Relaxed structures: W2CoAl5

A uniaxial stress strained W2CoAl5 along [100]. Positive strain is tensile. The atoms and the rest of the lattice relaxed, so that the only stress is the imposed one.

W2CoAl5 (P4/mmm), +0.5% uniaxial strain along [100], spin-polarized, relaxed in PBEsol (VASP):
{"group": "Pmmm", "cell": {"a": 3.725, "b": 3.755, "c": 8.172}, "sites": [["Al", "1f", 0.5, 0.5, 0], ["Al", "2r", 0, 0.5, 0.2618], ["Al", "2s", 0.5, 0, 0.2621], ["Co", "1c", 0, 0, 0.5], ["W", "1a", 0, 0, 0], ["W", "1h", 0.5, 0.5, 0.5]]}

W2CoAl5 (P4/mmm), +1% uniaxial strain along [100], spin-polarized, relaxed in PBEsol (VASP):
{"group": "Pmmm", "cell": {"a": 3.714, "b": 3.773, "c": 8.167}, "sites": [["Al", "1f", 0.5, 0.5, 0], ["Al", "2r", 0, 0.5, 0.2617], ["Al", "2s", 0.5, 0, 0.2623], ["Co", "1c", 0, 0, 0.5], ["W", "1a", 0, 0, 0], ["W", "1h", 0.5, 0.5, 0.5]]}

W2CoAl5 (P4/mmm), +1.5% uniaxial strain along [100], spin-polarized, relaxed in PBEsol (VASP):
{"group": "Pmmm", "cell": {"a": 3.704, "b": 3.792, "c": 8.163}, "sites": [["Al", "1f", 0.5, 0.5, 0], ["Al", "2r", 0, 0.5, 0.2615], ["Al", "2s", 0.5, 0, 0.2624], ["Co", "1c", 0, 0, 0.5], ["W", "1a", 0, 0, 0], ["W", "1h", 0.5, 0.5, 0.5]]}

W2CoAl5 (P4/mmm), +1.5% uniaxial strain along [100], other dimensions held, spin-polarized, relaxed in PBEsol (VASP):
{"group": "Pmmm", "cell": {"a": 3.736, "b": 3.792, "c": 8.177}, "sites": [["Al", "1f", 0.5, 0.5, 0], ["Al", "2r", 0, 0.5, 0.262], ["Al", "2s", 0.5, 0, 0.2625], ["Co", "1c", 0, 0, 0.5], ["W", "1a", 0, 0, 0], ["W", "1h", 0.5, 0.5, 0.5]]}
